Crystal record: Ag2CdSiSeTe3 (Cm)

The starting structure is a calculated one from the Open Quantum Materials Database.

Method
HSE06: hybrid DFT (our DFT code), gave the structure
r2SCAN: meta-GGA DFT (our DFT code), relaxed for itself
HISS+SOC: hybrid DFT (our DFT code), at the HSE06 geometry

Computing times, on virtual CPUs of a shared AMD EPYC server
Method | k-points | One run
HSE06 (our DFT code) | 5×5×4 | 1.7 min on 4 CPUs
HSE06 (VASP) | 3×3×2 | not given
r2SCAN (our DFT code) | 5×5×4 | 2.1 min on 1 CPU
r2SCAN+D3(BJ) (our DFT code) | 5×5×4 | 97 s on 2 CPUs
TASK (VASP) | 5×5×4 | not given
HISS+SOC (our DFT code) | 3×3×2 | 3.9 min on 4 CPUs
G0W0@r2SCAN (VASP) | 3×3×3 | not given
One run is the wall time to compute the 8-atom cell from scratch, at fixed geometry with those k-points, plus any analysis of its bands, orbitals and charges, which differs between methods. Semilocal runs correct the energies, forces and stresses of HSE06 (VASP) and HISS+SOC (our DFT code) for a coarse k-mesh, and a single run's time leaves them out.

HISS is a doubly range-separated hybrid on PBE, with exact exchange only at middle range.

Structure
data_Ag2CdSiSeTe3
_symmetry_space_group_name_H-M 'Cm'
_symmetry_Int_Tables_number 8
_cell_length_a 8.699
_cell_length_b 8.819
_cell_length_c 7.605
_cell_angle_alpha 90
_cell_angle_beta 124.14
_cell_angle_gamma 90
loop_
_atom_site_label
_atom_site_fract_x
_atom_site_fract_y
_atom_site_fract_z
Si1 0.004 0 0.4796
Se1 0.1102 0 0.2626
Ag1 0.4966 0.2635 0.9998
Cd1 0.4919 0 0.4836
Te1 0.6521 0 0.2382
Te2 0.1136 0.2262 0.7249

Properties
Property | Method and value
Band gap (eV) | HSE06 gives 1.09, r2SCAN gives 0.64, HISS+SOC gives 1.27
Formation energy (eV/atom) | HSE06 gives −0.320, r2SCAN gives −0.268
Volume per atom (Å³) | HSE06 gives 30.18, r2SCAN gives 30.00
Harmonic-mean electron mass (m_e) | r2SCAN gives 0.099, HISS+SOC gives 0.130
Harmonic-mean hole mass (m_e) | HISS+SOC gives 0.25

In HSE06 the gap is direct; the valence edge is mainly Te p. Local-orbital PBEsol in the program SIESTA disagrees on the band gap, giving 0.24 eV. PBEsol in our DFT code disagrees on the band gap, giving 0.24 eV.

Stability
At 0 K, PBEsol in our DFT code finds no imaginary vibration at the zone centre, though the machine-learned potential PET-OMat-S+D3(BJ) finds a vibration that is very soft or unstable.